Relaxed structures: In3Al3As4Sb2

One point defect at a time was put into In3Al3As4Sb2: In vacancy (next to 2 As and 2 Sb); Sb vacancy. The perfect cell has 24 atoms. Its lattice was held, and the atoms relaxed.

In3Al3As4Sb2 (C222), relaxed in PBEsol:
{"group": "C222", "cell": {"a": 6.033, "b": 18.029, "c": 6.024}, "sites": [["Al", "2d", 0, 0, 0.5], ["Al", "4g", 0, 0.1548, 0], ["As", "8l", 0.2307, 0.0792, 0.256], ["In", "2b", 0, 0.5, 0], ["In", "4h", 0, 0.3375, 0.5], ["Sb", "4k", 0.25, 0.25, 0.7816]]}

A neutral In vacancy (next to 2 As and 2 Sb) in In3Al3As4Sb2 (C222), 24-atom cell, relaxed in PBEsol:
23
Lattice="6.0326 0.0001 6.0238 -6.0326 -0.0001 6.0238 3.0162 -9.0146 0" pbc="T T T"
Sb 1.529 -4.494 1.297
In 0 -6.109 3.026
Al 0.043 0 2.969
In 3.122 -2.971 3.099
Sb 4.857 -4.868 4.357
As 1.632 -7.615 4.499
As 1.422 -1.464 4.505
Sb -1.536 -4.485 4.747
In 6.085 -8.915 5.94
Al 5.971 -2.838 5.9
Al -3.029 -6.359 6.035
Al 3.032 -6.152 5.998
In -0.059 -8.924 6.128
Al 0.061 -2.801 6.138
As 4.404 -7.57 7.543
As 4.618 -1.455 7.499
Sb 1.256 -4.78 7.608
As -1.393 -1.393 7.597
As -1.541 -7.392 7.726
In 2.925 -2.915 8.977
Al 2.95 -8.901 9.088
As 1.484 -7.333 10.37
As 1.377 -1.37 10.516

A neutral Sb vacancy in In3Al3As4Sb2 (C222), 24-atom cell, relaxed in PBEsol:
23
Lattice="6.0326 0.0001 6.0238 -6.0326 -0.0001 6.0238 3.0162 -9.0146 0" pbc="T T T"
Sb 1.594 -4.452 1.357
In 0.003 -6.032 2.99
Al 0.08 -0.089 2.955
In 3.466 -3.232 3.282
As 1.626 -7.652 4.399
As 1.517 -1.566 4.388
Sb -1.508 -4.507 4.738
In 3.016 0 5.916
Al -3.081 -6.254 5.987
Al 0.064 -2.761 5.987
Al 2.87 -6.359 6.067
Al 6.179 -2.656 6.067
In -3.016 0 6.083
Sb 1.422 -4.563 7.381
As 4.448 -7.564 7.512
As 4.601 -1.451 7.512
As -1.649 -7.536 7.565
As -1.368 -1.478 7.565
Al 2.936 -8.925 8.979
In 3.013 -2.982 9.014
In -0.45 -5.783 9.306
As 1.499 -7.448 10.412
As 1.39 -1.362 10.423
